Monoclinic La3Pt2Si4 from first principles

The starting structure is a calculated one from the Alexandria database (agm005597908).

Method
Our DFT code relaxed the cell in r2SCAN, with our DFT code's soft PAW datasets, plane waves to 500 eV, Gaussian smearing of 0.1 eV. That geometry also served for the hybrid HSE06 (our DFT code). A copy was also relaxed with PBEsol (our DFT code) and the machine-learned potential PET-OMat-S.

Computing times, on virtual CPUs of a shared AMD EPYC server
Method | k-points | One run
r2SCAN (our DFT code) | 8×8×4 | 88 s on 1 CPU
r2SCAN (VASP) | 8×8×4 | not given
PBEsol (our DFT code) | 8×8×4 | 61 s on 1 CPU
r2SCAN+SOC (our DFT code) | 8×8×4 | 1.8 min on 2 CPUs
OFR2 (VASP) | 8×8×4 | not given
HSE06 (our DFT code) | 8×8×4 | 72 s on 8 CPUs
PET-OMat-S | n/a | under 1 s on 1 CPU
One run is the wall time to compute the 9-atom cell from scratch, at fixed geometry with those k-points, plus any analysis of its bands, orbitals and charges, which differs between methods.

HSE06 tends to make a metal's bands too wide and its moments too large, so a GGA is often nearer to measurement. The density of states is a broadened average over interpolated bands, and can be 20% or more from the value at the Fermi level itself.

Properties
Property | Method and value
Formation energy (eV/atom) | r2SCAN gives −1.134, PBEsol gives −1.059, PET-OMat-S gives −1.045
Volume per atom (Å³) | r2SCAN gives 22.29, PBEsol gives 21.54, PET-OMat-S gives 22.25
Bulk modulus (GPa) | PBEsol gives 104, PET-OMat-S gives 93
Density of states at E_F (states/eV per atom) | r2SCAN gives 0.50, HSE06 gives 0.40, PBEsol gives 0.58
Shear modulus (GPa) | PBEsol gives 50, PET-OMat-S gives 45
Debye temperature from elasticity (K) | PBEsol gives 301, PET-OMat-S gives 287
Highest phonon at Γ (cm⁻¹) | PBEsol gives 388, PET-OMat-S gives 373

It has no band gap in r2SCAN. It has none in HSE06 either.

Stability
At 0 K, PBEsol finds no imaginary vibration at the zone centre.

Structure
The crystal is monoclinic (C2/m). Its primitive cell in POSCAR format:
La3Pt2Si4
1.0
5.7375 -2.0884 0.0417
5.7375 2.0884 0.0417
-1.3082 0 8.3618
Si La Pt
4 3 2
Direct
0.0522 0.0522 0.3859
0.9478 0.9478 0.6141
0.2752 0.2752 0.9349
0.7248 0.7248 0.0651
0 0 0
0.3348 0.3348 0.3357
0.6652 0.6652 0.6643
0.392 0.392 0.7227
0.608 0.608 0.2773